Relaxed structures: Ti2Pt2GeSi

One point defect at a time was put into Ti2Pt2GeSi: Ti vacancy (site 1 of 2); Ge vacancy; Pt vacancy (next to 3 Ge, 1 Si and 4 Ti). The perfect cell has 24 atoms. Its lattice was held, and the atoms relaxed.

A neutral Ti vacancy (site 1 of 2) in Ti2Pt2GeSi (R3m), 24-atom cell, relaxed in PBEsol (Quantum ESPRESSO):
{"group": "R3m", "cell": {"a": 8.306, "c": 20.368}, "sites": [["Ge", "3a", 0, 0, 0.7496], ["Ge", "9b", 0.0016, 0.5008, 0.7492], ["Pt", "3a", 0, 0, 0.1292], ["Pt", "3a", 0, 0, 0.6234], ["Pt", "9b", 0, 0.5, 0.1268], ["Pt", "9b", 0.0002, 0.5001, 0.6229], ["Si", "3a", 0, 0, 0.25], ["Si", "9b", 0.0015, 0.5007, 0.25], ["Ti", "3a", 0, 0, 0.5002], ["Ti", "9b", 0.0052, 0.5026, 0.4993], ["Ti", "9b", 0.169, 0.3379, 0.3343]]}

A neutral Ge vacancy in Ti2Pt2GeSi (R3m), 24-atom cell, relaxed in PBEsol (Quantum ESPRESSO):
{"group": "R3m", "cell": {"a": 8.306, "c": 20.368}, "sites": [["Ge", "9b", 0.0035, 0.5017, 0.7487], ["Pt", "3a", 0, 0, 0.1278], ["Pt", "3a", 0, 0, 0.6202], ["Pt", "9b", 0.0022, 0.5011, 0.1277], ["Pt", "9b", 0.1671, 0.3342, 0.9566], ["Si", "3a", 0, 0, 0.2508], ["Si", "9b", 0.1685, 0.337, 0.5844], ["Ti", "3a", 0, 0, 0.4984], ["Ti", "3a", 0, 0, 0], ["Ti", "9b", 0.0002, 0.5001, 0.5005], ["Ti", "9b", 0.1679, 0.3359, 0.3331]]}

A neutral Pt vacancy (next to 3 Ge, 1 Si and 4 Ti) in Ti2Pt2GeSi (R3m), 24-atom cell, relaxed in PBEsol (Quantum ESPRESSO):
{"group": "R3m", "cell": {"a": 8.306, "c": 20.368}, "sites": [["Ge", "3a", 0, 0, 0.7511], ["Ge", "9b", 0.0089, 0.5045, 0.7505], ["Pt", "3a", 0, 0, 0.6233], ["Pt", "9b", 0.0014, 0.5007, 0.6224], ["Pt", "9b", 0.1674, 0.3347, 0.4609], ["Si", "3a", 0, 0, 0.2504], ["Si", "9b", 0.1683, 0.3367, 0.5829], ["Ti", "3a", 0, 0, 0.0087], ["Ti", "3a", 0, 0, 0.5007], ["Ti", "9b", 0.1676, 0.3351, 0.333], ["Ti", "9b", 0.1824, 0.3647, 0.83]]}
